Relaxed structures: CaPd4Ga6

The amount of Al in CaPd4Ga6 was varied, by putting it in place of one Ga atom (11-fold site) in cells of 33, 22 and 11 atoms. In each cell the atoms and the lattice relaxed.

CaPd4Ga6 (P-6m2), relaxed in PBEsol (our DFT code):
{"group": "P-6m2", "cell": {"a": 7.347, "c": 3.942}, "sites": [["Ca", "1a", 0, 0, 0], ["Ga", "3j", 0.5336, 0.0671, 0], ["Ga", "3k", 0.1963, 0.3927, 0.5], ["Pd", "1c", "1/3", "2/3", 0], ["Pd", "3k", 0.4071, 0.2035, 0.5]]}

CaPd4Ga6 (P-6m2), relaxed in r2SCAN+D3(BJ)-ATM (our DFT code):
{"group": "P-6m2", "cell": {"a": 7.337, "c": 3.967}, "sites": [["Ca", "1a", 0, 0, 0], ["Ga", "3j", 0.5339, 0.0679, 0], ["Ga", "3k", 0.1973, 0.3946, 0.5], ["Pd", "1c", "1/3", "2/3", 0], ["Pd", "3k", 0.4062, 0.2031, 0.5]]}

CaPd4Ga6 (P-6m2), relaxed in HSE03 (our DFT code):
{"group": "P-6m2", "cell": {"a": 7.41, "c": 3.982}, "sites": [["Ca", "1a", 0, 0, 0], ["Ga", "3j", 0.534, 0.068, 0], ["Ga", "3k", 0.1976, 0.3952, 0.5], ["Pd", "1c", "1/3", "2/3", 0], ["Pd", "3k", 0.4059, 0.203, 0.5]]}

CaPd4Ga6 (P-6m2), relaxed in LDA (SIESTA):
{"group": "P-6m2", "cell": {"a": 7.292, "c": 3.907}, "sites": [["Ca", "1a", 0, 0, 0], ["Ga", "3j", 0.5335, 0.067, 0], ["Ga", "3k", 0.1959, 0.3919, 0.5], ["Pd", "1c", "1/3", "2/3", 0], ["Pd", "3k", 0.4067, 0.2034, 0.5]]}

Al substituting for Ga (11-fold site) in CaPd4Ga6 (P-6m2), 5.56% Al, relaxed in r2SCAN (our DFT code):
33
Lattice="3.6684 -6.3491 4.0101 3.6645 6.347 4.0105 -7.3327 0.0024 4.0101" pbc="T T T"
Ga 1.458 -3.401 4.012
Pd -3.66 -2.107 4.015
Pd 3.667 -2.117 4.01
Ca -0.003 0.002 4.01
Ga -3.68 0.443 4.015
Ga 2.212 2.961 4.012
Pd -0.006 4.224 4.006
Ca 3.662 6.343 4.007
Pd 1.432 -5.062 6.017
Pd -1.427 -5.048 6.024
Ga -3.656 -3.838 6.029
Ga 3.67 -3.844 6
Pd -0.01 -2.585 6.021
Ga -2.168 -1.254 6.031
Ga 2.169 -1.258 6.02
Ga 5.165 -1.263 6.001
Ga -5.159 -1.247 6.01
Pd -5.099 1.304 6.009
Pd -2.233 1.294 6.013
Pd 2.24 1.288 6.013
Pd 5.102 1.286 6.015
Ga 0.002 2.509 6.017
Pd -3.674 3.763 6.006
Pd 3.669 3.764 6.017
Ga -1.493 5.094 6.015
Ga 1.493 5.091 6.014
Al -1.473 -3.381 8.02
Ga 1.445 -3.384 8.016
Ca 0.002 0.004 8.024
Ga -3.658 0.44 8.019
Ga 3.674 0.426 8.018
Ga -2.2 2.955 8.023
Ga 2.206 2.952 8.019

Al substituting for Ga (11-fold site) in CaPd4Ga6 (P-6m2), 5.56% Al, relaxed in PBEsol (our DFT code):
33
Lattice="3.6533 -6.3324 3.9728 3.6571 6.3343 3.9723 -7.3107 -0.0023 3.9728" pbc="T T T"
Ga 1.459 -3.392 3.976
Pd -3.653 -2.111 3.978
Ca -0.002 0.001 3.973
Ga -3.672 0.427 3.975
Ga 2.203 2.954 3.977
Ga 3.654 -3.844 5.948
Ga 5.157 -1.248 5.947
Pd -2.232 1.292 5.949
Pd -1.425 -5.035 5.963
Pd 1.419 -5.046 5.97
Ga -3.652 -3.845 5.971
Pd -0.012 -2.583 5.962
Ga -5.153 -1.243 5.956
Ga -2.155 -1.245 5.97
Ga 2.153 -1.249 5.962
Pd -5.08 1.299 5.956
Pd 2.237 1.286 5.959
Pd 5.081 1.289 5.959
Ga 0.002 2.492 5.958
Pd -3.663 3.749 5.955
Pd 3.662 3.753 5.959
Ga -1.497 5.087 5.959
Ga 1.5 5.087 5.96
Al -1.468 -3.376 7.945
Ga 1.447 -3.367 7.943
Pd -3.653 -2.114 7.945
Pd 3.655 -2.113 7.94
Ca -0.001 0.004 7.947
Ca 7.307 0 7.944
Ga -3.644 0.43 7.942
Ga 3.666 0.425 7.945
Ga -2.189 2.944 7.945
Ga 2.2 2.949 7.941

Al substituting for Ga (11-fold site) in CaPd4Ga6 (P-6m2), 5.56% Al, relaxed in r2SCAN+D3(BJ)-ATM (our DFT code):
33
Lattice="3.6543 -6.3282 3.9931 3.6527 6.3267 3.9922 -7.3075 0.0006 3.9931" pbc="T T T"
Ga 1.454 -3.389 3.995
Pd -3.649 -2.101 3.997
Pd 3.654 -2.11 3.993
Ca -0.003 0.001 3.993
Ga -3.666 0.439 3.997
Ga 2.203 2.951 3.993
Pd -0.005 4.21 3.989
Ca 3.649 6.323 3.989
Pd -1.425 -5.034 5.998
Pd 1.427 -5.046 5.992
Ga -3.645 -3.828 6.003
Ga 3.656 -3.833 5.974
Pd -0.011 -2.575 5.996
Ga 2.161 -1.253 5.995
Ga 5.147 -1.258 5.976
Ga -5.142 -1.244 5.984
Ga -2.161 -1.25 6.005
Pd -5.083 1.297 5.983
Pd -2.225 1.288 5.987
Pd 2.231 1.283 5.987
Pd 5.084 1.282 5.989
Ga 0.003 2.499 5.991
Pd -3.661 3.751 5.98
Pd 3.657 3.753 5.991
Ga -1.489 5.077 5.989
Ga 1.49 5.075 5.987
Al -1.469 -3.371 7.986
Ga 1.441 -3.373 7.982
Ca 0.001 0.004 7.988
Ga -3.646 0.436 7.983
Ga 3.662 0.424 7.983
Ga -2.191 2.944 7.988
Ga 2.198 2.942 7.984

Al substituting for Ga (11-fold site) in CaPd4Ga6 (P-6m2), 5.56% Al, relaxed in HSE03 (our DFT code):
33
Lattice="3.6795 -6.3769 4.0219 3.6834 6.3798 4.0228 -7.3624 -0.0019 4.0219" pbc="T T T"
Ga 1.466 -3.414 4.027
Pd -3.68 -2.128 4.025
Ca -0.002 0.002 4.022
Ga -3.689 0.434 4.028
Ga 2.227 2.977 4.021
Ca 3.679 6.376 4.022
Pd 1.432 -5.086 6.037
Ga -3.678 -3.856 6.045
Ga 3.678 -3.854 6.024
Pd -0.014 -2.595 6.045
Ga -5.174 -1.259 6.031
Ga -2.185 -1.26 6.043
Ga 2.183 -1.266 6.035
Ga 5.18 -1.263 6.021
Pd -5.122 1.309 6.021
Pd -2.242 1.301 6.029
Pd 2.247 1.295 6.027
Pd 5.121 1.297 6.034
Ga 0.001 2.527 6.032
Pd -3.69 3.781 6.014
Pd 3.686 3.787 6.04
Ga -1.494 5.116 6.034
Ga 1.495 5.116 6.036
Pd -1.44 -5.072 6.053
Al -1.472 -3.402 8.044
Ga 1.46 -3.398 8.038
Pd -3.668 -2.135 8.044
Pd 3.683 -2.125 8.041
Ca 0.001 0.006 8.045
Ga -3.672 0.436 8.04
Ga 3.685 0.437 8.044
Ga -2.214 2.969 8.046
Ga 2.219 2.963 8.047

Al substituting for Ga (11-fold site) in CaPd4Ga6 (P-6m2), 5.56% Al, relaxed in HSE06 (our DFT code):
33
Lattice="3.6734 -6.3659 4.0227 3.6772 6.3691 4.0243 -7.3497 -0.0017 4.0227" pbc="T T T"
Ga 1.463 -3.409 4.028
Pd -3.674 -2.127 4.026
Ca -0.001 0.001 4.023
Ga -3.683 0.432 4.03
Ga 2.225 2.971 4.021
Ca 3.672 6.365 4.023
Pd 1.428 -5.076 6.04
Ga -3.672 -3.847 6.047
Ga 3.672 -3.845 6.025
Pd -0.013 -2.591 6.047
Ga -5.163 -1.258 6.031
Ga -2.184 -1.259 6.044
Ga 2.182 -1.264 6.038
Ga 5.169 -1.261 6.022
Pd -5.112 1.307 6.022
Pd -2.239 1.3 6.029
Pd 2.245 1.294 6.029
Pd 5.111 1.296 6.035
Ga 0.002 2.526 6.033
Pd -3.683 3.774 6.015
Pd 3.68 3.779 6.042
Ga -1.489 5.107 6.035
Ga 1.491 5.106 6.038
Pd -1.436 -5.062 6.055
Al -1.47 -3.396 8.046
Ga 1.458 -3.391 8.04
Pd -3.663 -2.13 8.046
Pd 3.679 -2.12 8.043
Ca 0.001 0.008 8.047
Ga -3.665 0.437 8.041
Ga 3.679 0.438 8.047
Ga -2.212 2.963 8.047
Ga 2.217 2.957 8.05

Al substituting for Ga (11-fold site) in CaPd4Ga6 (P-6m2), 8.33% Al, relaxed in r2SCAN (our DFT code):
{"group": "Amm2", "cell": {"a": 7.897, "b": 7.382, "c": 12.796}, "sites": [["Al", "2a", 0, 0, 0.4667], ["Ca", "2a", 0, 0, 0.9991], ["Ca", "2b", 0.5, 0, 0.0009], ["Ga", "2b", 0.5, 0, 0.4688], ["Ga", "4c", 0.2486, 0, 0.8034], ["Ga", "4d", 0, 0.2044, 0.2705], ["Ga", "4e", 0.5, 0.1958, 0.2625], ["Ga", "8f", 0.2484, 0.2046, 0.5978], ["Pd", "2a", 0, 0, 0.6652], ["Pd", "2b", 0.5, 0, 0.6684], ["Pd", "4c", 0.2442, 0, 0.2027], ["Pd", "8f", 0.2526, 0.194, 0.3987]]}

Al substituting for Ga (11-fold site) in CaPd4Ga6 (P-6m2), 8.33% Al, relaxed in PBEsol (our DFT code):
{"group": "Amm2", "cell": {"a": 7.834, "b": 7.362, "c": 12.741}, "sites": [["Al", "2a", 0, 0, 0.533], ["Ca", "2a", 0, 0, 0.0007], ["Ca", "2b", 0.5, 0, 0.999], ["Ga", "2b", 0.5, 0, 0.5317], ["Ga", "4c", 0.2492, 0, 0.1957], ["Ga", "4d", 0, 0.2037, 0.731], ["Ga", "4e", 0.5, 0.1974, 0.7367], ["Ga", "8f", 0.2485, 0.2061, 0.4024], ["Pd", "2a", 0, 0, 0.3343], ["Pd", "2b", 0.5, 0, 0.3322], ["Pd", "4c", 0.2458, 0, 0.7968], ["Pd", "8f", 0.2517, 0.1937, 0.6015]]}

Al substituting for Ga (11-fold site) in CaPd4Ga6 (P-6m2), 8.33% Al, relaxed in r2SCAN+D3(BJ)-ATM (our DFT code):
{"group": "Amm2", "cell": {"a": 7.868, "b": 7.354, "c": 12.751}, "sites": [["Al", "2a", 0, 0, 0.4665], ["Ca", "2a", 0, 0, 0.9994], ["Ca", "2b", 0.5, 0, 0.0006], ["Ga", "2b", 0.5, 0, 0.4695], ["Ga", "4c", 0.2478, 0, 0.8036], ["Ga", "4d", 0, 0.2053, 0.2707], ["Ga", "4e", 0.5, 0.1951, 0.262], ["Ga", "8f", 0.2488, 0.2045, 0.5977], ["Pd", "2a", 0, 0, 0.665], ["Pd", "2b", 0.5, 0, 0.6693], ["Pd", "4c", 0.2434, 0, 0.2025], ["Pd", "8f", 0.253, 0.1942, 0.3987]]}

Al substituting for Ga (11-fold site) in CaPd4Ga6 (P-6m2), 8.33% Al, relaxed in HSE03 (our DFT code):
{"group": "Amm2", "cell": {"a": 7.914, "b": 7.426, "c": 12.846}, "sites": [["Al", "2a", 0, 0, 0.5339], ["Ca", "2a", 0, 0, 0], ["Ca", "2b", 0.5, 0, 0.9998], ["Ga", "2b", 0.5, 0, 0.532], ["Ga", "4c", 0.2477, 0, 0.1971], ["Ga", "4d", 0, 0.2033, 0.7313], ["Ga", "4e", 0.5, 0.1969, 0.736], ["Ga", "8f", 0.2493, 0.2042, 0.4016], ["Pd", "2a", 0, 0, 0.3361], ["Pd", "2b", 0.5, 0, 0.3315], ["Pd", "4c", 0.2461, 0, 0.7972], ["Pd", "8f", 0.2506, 0.1942, 0.601]]}

Al substituting for Ga (11-fold site) in CaPd4Ga6 (P-6m2), 8.33% Al, relaxed in HSE06 (our DFT code):
{"group": "Amm2", "cell": {"a": 7.906, "b": 7.418, "c": 12.831}, "sites": [["Al", "2a", 0, 0, 0.5344], ["Ca", "2a", 0, 0, 0.9999], ["Ca", "2b", 0.5, 0, 0.9999], ["Ga", "2b", 0.5, 0, 0.5315], ["Ga", "4c", 0.2471, 0, 0.1972], ["Ga", "4d", 0, 0.2044, 0.7306], ["Ga", "4e", 0.5, 0.1957, 0.7367], ["Ga", "8f", 0.2495, 0.2039, 0.4015], ["Pd", "2a", 0, 0, 0.3366], ["Pd", "2b", 0.5, 0, 0.3307], ["Pd", "4c", 0.2446, 0, 0.7971], ["Pd", "8f", 0.2515, 0.1941, 0.601]]}

Al substituting for Ga (11-fold site) in CaPd4Ga6 (P-6m2), 16.7% Al, relaxed in r2SCAN (our DFT code):
11
Lattice="0 0 -3.9859 3.6698 -6.3596 0 -7.3425 -0.0016 0" pbc="T T T"
Pd -1.434 -5.052 -1.993
Pd 1.442 -5.074 -1.993
Ga -3.66 -3.846 -1.993
Pd -0.015 -2.594 -1.993
Ga -5.166 -1.258 -1.993
Ga -2.172 -1.268 -1.993
Ca 3.667 -6.358 0
Ga 0.004 -5.921 0
Al -1.476 -3.389 0
Ga 1.457 -3.404 0
Pd -3.672 -2.121 0

Al substituting for Ga (11-fold site) in CaPd4Ga6 (P-6m2), 16.7% Al, relaxed in PBEsol (our DFT code):
11
Lattice="0 0 -3.9375 3.6609 -6.3546 0 -7.3337 -0.0069 0" pbc="T T T"
Pd -1.433 -5.051 -1.969
Pd 1.43 -5.066 -1.969
Ga -3.664 -3.863 -1.969
Pd -0.016 -2.595 -1.969
Ga -5.174 -1.254 -1.969
Ga -2.159 -1.256 -1.969
Ca 3.656 -6.352 0
Ga 0.002 -5.931 0
Al -1.478 -3.388 0
Ga 1.464 -3.398 0
Pd -3.666 -2.125 0

Al substituting for Ga (11-fold site) in CaPd4Ga6 (P-6m2), 16.7% Al, relaxed in r2SCAN+D3(BJ)-ATM (our DFT code):
11
Lattice="0 0 -3.9748 3.6543 -6.3337 0 -7.3123 -0.0021 0" pbc="T T T"
Pd 1.437 -5.053 -1.987
Pd -1.429 -5.032 -1.987
Ga -3.645 -3.83 -1.987
Pd -0.014 -2.582 -1.987
Ga -5.144 -1.254 -1.987
Ga -2.164 -1.264 -1.987
Ca 3.652 -6.332 0
Ga 0.004 -5.897 0
Al -1.469 -3.376 0
Ga 1.451 -3.391 0
Pd -3.658 -2.112 0

Al substituting for Ga (11-fold site) in CaPd4Ga6 (P-6m2), 16.7% Al, relaxed in HSE03 (our DFT code):
11
Lattice="0 0 -3.9739 3.6857 -6.4057 0 -7.3903 -0.0109 0" pbc="T T T"
Pd -1.456 -5.091 -1.987
Pd 1.441 -5.11 -1.987
Ga -3.698 -3.882 -1.987
Pd -0.024 -2.61 -1.987
Ga -5.201 -1.275 -1.987
Ga -2.191 -1.273 -1.987
Ca 3.681 -6.403 0
Ga -0.002 -5.978 0
Al -1.482 -3.422 0
Ga 1.471 -3.426 0
Pd -3.685 -2.15 0

Al substituting for Ga (11-fold site) in CaPd4Ga6 (P-6m2), 16.7% Al, relaxed in HSE06 (our DFT code):
11
Lattice="0 0 -3.9729 3.6788 -6.3976 0 -7.3799 -0.0129 0" pbc="T T T"
Pd -1.455 -5.086 -1.986
Pd 1.436 -5.103 -1.986
Ga -3.694 -3.876 -1.986
Pd -0.024 -2.607 -1.986
Ga -5.192 -1.276 -1.986
Ga -2.191 -1.273 -1.986
Ca 3.674 -6.395 0
Ga -0.002 -5.971 0
Al -1.479 -3.42 0
Ga 1.469 -3.423 0
Pd -3.681 -2.148 0

Al substituting for Ga (11-fold site) in CaPd4Ga6 (P-6m2), 16.7% Al, relaxed in LDA (SIESTA):
11
Lattice="0 0 -3.9029 3.6323 -6.3072 0 -7.2783 -0.008 0" pbc="T T T"
Pd -1.424 -5.013 -1.951
Pd 1.422 -5.031 -1.951
Ga -3.638 -3.839 -1.951
Pd -0.017 -2.575 -1.951
Ga -5.141 -1.242 -1.951
Ga -2.14 -1.245 -1.951
Ca 3.626 -6.303 0
Ga 0.003 -5.889 0
Al -1.468 -3.362 0
Ga 1.455 -3.373 0
Pd -3.638 -2.11 0
